Relaxed structures: Ta8RuAlC6

The amount of Sc in Ta8RuAlC6 was varied, by putting it in place of one Ta atom (site 2 of 4) in cells of 64 and 16 atoms. In each cell the atoms and the lattice relaxed.

Ta8RuAlC6 (P-6m2), relaxed in PBEsol (our DFT code):
{"group": "P-6m2", "cell": {"a": 3.1, "c": 23.893}, "sites": [["Al", "1a", 0, 0, 0], ["C", "2g", 0, 0, 0.3618], ["C", "2h", "1/3", "2/3", 0.1434], ["C", "2i", "2/3", "1/3", 0.252], ["Ru", "1d", "1/3", "2/3", 0.5], ["Ta", "2g", 0, 0, 0.1972], ["Ta", "2h", "1/3", "2/3", 0.3078], ["Ta", "2i", "2/3", "1/3", 0.0931], ["Ta", "2i", "2/3", "1/3", 0.4125]]}

Ta8RuAlC6 (P-6m2), relaxed in LDA (GPAW):
{"group": "P-6m2", "cell": {"a": 3.08, "c": 23.717}, "sites": [["Al", "1a", 0, 0, 0], ["C", "2g", 0, 0, 0.362], ["C", "2h", "1/3", "2/3", 0.1434], ["C", "2i", "2/3", "1/3", 0.2521], ["Ru", "1d", "1/3", "2/3", 0.5], ["Ta", "2g", 0, 0, 0.1972], ["Ta", "2h", "1/3", "2/3", 0.3079], ["Ta", "2i", "2/3", "1/3", 0.0931], ["Ta", "2i", "2/3", "1/3", 0.4127]]}

Ta8RuAlC6 (P-6m2), relaxed in revTPSS (VASP):
{"group": "P-6m2", "cell": {"a": 3.106, "c": 23.96}, "sites": [["Al", "1a", 0, 0, 0], ["C", "2g", 0, 0, 0.3618], ["C", "2h", "1/3", "2/3", 0.1433], ["C", "2i", "2/3", "1/3", 0.2519], ["Ru", "1d", "1/3", "2/3", 0.5], ["Ta", "2g", 0, 0, 0.1969], ["Ta", "2h", "1/3", "2/3", 0.3077], ["Ta", "2i", "2/3", "1/3", 0.0928], ["Ta", "2i", "2/3", "1/3", 0.4126]]}

Ta8RuAlC6 (P-6m2), relaxed in HSE06 (our DFT code):
{"group": "P-6m2", "cell": {"a": 3.108, "c": 23.927}, "sites": [["Al", "1a", 0, 0, 0], ["C", "2g", 0, 0, 0.3623], ["C", "2h", "1/3", "2/3", 0.144], ["C", "2i", "2/3", "1/3", 0.2524], ["Ru", "1d", "1/3", "2/3", 0.5], ["Ta", "2g", 0, 0, 0.1976], ["Ta", "2h", "1/3", "2/3", 0.3082], ["Ta", "2i", "2/3", "1/3", 0.0935], ["Ta", "2i", "2/3", "1/3", 0.4133]]}

Ta8RuAlC6 (P-6m2), relaxed in HISS (our DFT code):
{"group": "P-6m2", "cell": {"a": 3.098, "c": 23.877}, "sites": [["Al", "1a", 0, 0, 0], ["C", "2g", 0, 0, 0.3622], ["C", "2h", "1/3", "2/3", 0.1442], ["C", "2i", "2/3", "1/3", 0.2523], ["Ru", "1d", "1/3", "2/3", 0.5], ["Ta", "2g", 0, 0, 0.1978], ["Ta", "2h", "1/3", "2/3", 0.308], ["Ta", "2i", "2/3", "1/3", 0.0934], ["Ta", "2i", "2/3", "1/3", 0.4133]]}

Sc substituting for Ta (site 2 of 4) in Ta8RuAlC6 (P-6m2), 3.12% Sc, relaxed in r2SCAN (our DFT code):
{"group": "P3m1", "cell": {"a": 6.235, "c": 24.036}, "sites": [["Al", "1c", "2/3", "1/3", 0.0006], ["Al", "3d", 0.1701, 0.3401, 0.9989], ["C", "1a", 0, 0, 0.2524], ["C", "1a", 0, 0, 0.7477], ["C", "1b", "1/3", "2/3", 0.1438], ["C", "1b", "1/3", "2/3", 0.8559], ["C", "1c", "2/3", "1/3", 0.3619], ["C", "1c", "2/3", "1/3", 0.6381], ["C", "3d", 0.001, 0.5005, 0.2528], ["C", "3d", 0.1667, 0.3334, 0.6382], ["C", "3d", 0.1668, 0.3337, 0.3621], ["C", "3d", 0.3328, 0.1664, 0.856], ["C", "3d", 0.3366, 0.1683, 0.1444], ["C", "3d", 0.5, 0, 0.7477], ["Ru", "1b", "1/3", "2/3", 0.5003], ["Ru", "3d", 0.3329, 0.1665, 0.5002], ["Sc", "1a", 0, 0, 0.0907], ["Ta", "1a", 0, 0, 0.413], ["Ta", "1a", 0, 0, 0.5874], ["Ta", "1a", 0, 0, 0.9072], ["Ta", "1b", "1/3", "2/3", 0.3076], ["Ta", "1b", "1/3", "2/3", 0.692], ["Ta", "1c", "2/3", "1/3", 0.1986], ["Ta", "1c", "2/3", "1/3", 0.8023], ["Ta", "3d", 0.1661, 0.3322, 0.197], ["Ta", "3d", 0.1665, 0.333, 0.8026], ["Ta", "3d", 0.3333, 0.1667, 0.692], ["Ta", "3d", 0.3337, 0.1669, 0.3084], ["Ta", "3d", 0.5, 0, 0.4129], ["Ta", "3d", 0.5, 0.0001, 0.5873], ["Ta", "3d", 0.5002, 0.0004, 0.9061], ["Ta", "3d", 0.5008, 0.0016, 0.0938]]}

Sc substituting for Ta (site 2 of 4) in Ta8RuAlC6 (P-6m2), 3.12% Sc, relaxed in PBEsol (our DFT code):
{"group": "P3m1", "cell": {"a": 6.202, "c": 23.937}, "sites": [["Al", "1c", "2/3", "1/3", 0.0006], ["Al", "3d", 0.1692, 0.3385, 0.9991], ["C", "1a", 0, 0, 0.2525], ["C", "1a", 0, 0, 0.7476], ["C", "1b", "1/3", "2/3", 0.1436], ["C", "1b", "1/3", "2/3", 0.856], ["C", "1c", "2/3", "1/3", 0.362], ["C", "1c", "2/3", "1/3", 0.6381], ["C", "3d", 0.0009, 0.5005, 0.2528], ["C", "3d", 0.1667, 0.3334, 0.6381], ["C", "3d", 0.1668, 0.3336, 0.3621], ["C", "3d", 0.3329, 0.1664, 0.856], ["C", "3d", 0.336, 0.168, 0.1442], ["C", "3d", 0.5, 0, 0.7476], ["Ru", "1b", "1/3", "2/3", 0.5003], ["Ru", "3d", 0.3332, 0.1666, 0.5002], ["Sc", "1a", 0, 0, 0.0911], ["Ta", "1a", 0, 0, 0.4129], ["Ta", "1a", 0, 0, 0.5874], ["Ta", "1a", 0, 0, 0.9069], ["Ta", "1b", "1/3", "2/3", 0.3077], ["Ta", "1b", "1/3", "2/3", 0.692], ["Ta", "1c", "2/3", "1/3", 0.1985], ["Ta", "1c", "2/3", "1/3", 0.8023], ["Ta", "3d", 0, 0.5, 0.4129], ["Ta", "3d", 0.1662, 0.3324, 0.1971], ["Ta", "3d", 0.1666, 0.3331, 0.8025], ["Ta", "3d", 0.3333, 0.1667, 0.692], ["Ta", "3d", 0.3338, 0.1669, 0.3083], ["Ta", "3d", 0.5, 0, 0.5874], ["Ta", "3d", 0.5002, 0.0003, 0.906], ["Ta", "3d", 0.5008, 0.0016, 0.0939]]}

Sc substituting for Ta (site 2 of 4) in Ta8RuAlC6 (P-6m2), 3.12% Sc, relaxed in HSE06 (our DFT code):
{"group": "P3m1", "cell": {"a": 6.22, "c": 23.971}, "sites": [["Al", "1c", "2/3", "1/3", 0.0006], ["Al", "3d", 0.1695, 0.3389, 0.9989], ["C", "1a", 0, 0, 0.2527], ["C", "1a", 0, 0, 0.7474], ["C", "1b", "1/3", "2/3", 0.1441], ["C", "1b", "1/3", "2/3", 0.8556], ["C", "1c", "2/3", "1/3", 0.3621], ["C", "1c", "2/3", "1/3", 0.6379], ["C", "3d", 0.001, 0.5005, 0.253], ["C", "3d", 0.1667, 0.3334, 0.6379], ["C", "3d", 0.1669, 0.3338, 0.3623], ["C", "3d", 0.3329, 0.1665, 0.8556], ["C", "3d", 0.3363, 0.1681, 0.1446], ["C", "3d", 0.5, 0, 0.7474], ["Ru", "1b", "1/3", "2/3", 0.5003], ["Ru", "3d", 0.3329, 0.1664, 0.5002], ["Sc", "1a", 0, 0, 0.0912], ["Ta", "1a", 0, 0, 0.4132], ["Ta", "1a", 0, 0, 0.5871], ["Ta", "1a", 0, 0, 0.9068], ["Ta", "1b", "1/3", "2/3", 0.3078], ["Ta", "1b", "1/3", "2/3", 0.6918], ["Ta", "1c", "2/3", "1/3", 0.1989], ["Ta", "1c", "2/3", "1/3", 0.8021], ["Ta", "3d", 0.1662, 0.3324, 0.1972], ["Ta", "3d", 0.1665, 0.3331, 0.8023], ["Ta", "3d", 0.3334, 0.1667, 0.6918], ["Ta", "3d", 0.3338, 0.1669, 0.3086], ["Ta", "3d", 0.5, 0.0001, 0.5871], ["Ta", "3d", 0.5001, 0.0001, 0.4131], ["Ta", "3d", 0.5002, 0.0004, 0.9058], ["Ta", "3d", 0.5008, 0.0016, 0.094]]}

Sc substituting for Ta (site 2 of 4) in Ta8RuAlC6 (P-6m2), 12.5% Sc, relaxed in r2SCAN (our DFT code):
16
Lattice="3.13 0 0 -1.565 2.7106 0 0 0 24.234" pbc="T T T"
Sc 1.565 0.904 2.323
C 0 1.807 3.626
Ta 0 0 4.894
C 1.565 0.904 6.213
Ta 0 1.807 7.5
C 0 0 8.815
Ta 1.565 0.904 10.051
Ru 0 1.807 12.104
Ta 1.565 0.904 14.218
C 0 0 15.435
Ta 0 1.807 16.723
C 1.565 0.904 18.057
Ta 0 0 19.382
C 0 1.807 20.666
Ta 1.565 0.904 21.866
Al 0 0 24.117

Sc substituting for Ta (site 2 of 4) in Ta8RuAlC6 (P-6m2), 12.5% Sc, relaxed in PBEsol (our DFT code):
16
Lattice="3.1119 0 0 -1.556 2.695 0 0 0 24.1336" pbc="T T T"
Sc 1.556 0.898 2.317
C 0 1.797 3.604
Ta 0 0 4.872
C 1.556 0.898 6.186
Ta 0 1.797 7.472
C 0 0 8.778
Ta 1.556 0.898 10.004
Ru 0 1.797 12.06
Ta 1.556 0.898 14.159
C 0 0 15.37
Ta 0 1.797 16.655
C 1.556 0.898 17.981
Ta 0 0 19.3
C 0 1.797 20.583
Ta 1.556 0.898 21.772
Al 0 0 24.024

Sc substituting for Ta (site 2 of 4) in Ta8RuAlC6 (P-6m2), 12.5% Sc, relaxed in LDA (GPAW):
16
Lattice="3.0907 0 0 -1.5453 2.6766 0 0 0 23.9502" pbc="T T T"
Sc 1.545 0.892 2.295
C 0 1.784 3.569
Ta 0 0 4.83
C 1.545 0.892 6.137
Ta 0 1.784 7.415
C 0 0 8.714
Ta 1.545 0.892 9.931
Ru 0 1.784 11.97
Ta 1.545 0.892 14.047
C 0 0 15.25
Ta 0 1.784 16.527
C 1.545 0.892 17.845
Ta 0 0 19.156
C 0 1.784 20.432
Ta 1.545 0.892 21.611
Al 0 0 23.848

Sc substituting for Ta (site 2 of 4) in Ta8RuAlC6 (P-6m2), 12.5% Sc, relaxed in revTPSS (VASP):
16
Lattice="3.1199 0 0 -1.5599 2.7019 0 0 0 24.2158" pbc="T T T"
Sc 1.56 0.901 2.307
C 0 1.801 3.618
Ta 0 0 4.891
C 1.56 0.901 6.21
Ta 0 1.801 7.502
C 0 0 8.81
Ta 1.56 0.901 10.044
Ru 0 1.801 12.103
Ta 1.56 0.901 14.208
C 0 0 15.423
Ta 0 1.801 16.711
C 1.56 0.901 18.043
Ta 0 0 19.368
C 0 1.801 20.652
Ta 1.56 0.901 21.849
Al 0 0 24.096

Sc substituting for Ta (site 2 of 4) in Ta8RuAlC6 (P-6m2), 12.5% Sc, relaxed in HSE06 (our DFT code):
16
Lattice="3.1256 0 0 -1.5628 2.7069 0 0 0 24.1293" pbc="T T T"
Sc 1.563 0.902 2.336
C 0 1.805 3.618
Ta 0 0 4.899
C 1.563 0.902 6.195
Ta 0 1.805 7.465
C 0 0 8.789
Ta 1.563 0.902 10.031
Ru 0 1.805 12.032
Ta 1.563 0.902 14.14
C 0 0 15.352
Ta 0 1.805 16.636
C 1.563 0.902 17.969
Ta 0 0 19.289
C 0 1.805 20.567
Ta 1.563 0.902 21.767
Al 0 0 24.015

Sc substituting for Ta (site 2 of 4) in Ta8RuAlC6 (P-6m2), 12.5% Sc, relaxed in HISS (our DFT code):
16
Lattice="3.1172 0 0 -1.5586 2.6996 0 0 0 24.0683" pbc="T T T"
Sc 1.559 0.9 2.333
C 0 1.8 3.614
Ta 0 0 4.893
C 1.559 0.9 6.178
Ta 0 1.8 7.438
C 0 0 8.765
Ta 1.559 0.9 10.008
Ru 0 1.8 11.994
Ta 1.559 0.9 14.107
C 0 0 15.316
Ta 0 1.8 16.597
C 1.559 0.9 17.925
Ta 0 0 19.238
C 0 1.8 20.509
Ta 1.559 0.9 21.712
Al 0 0 23.952
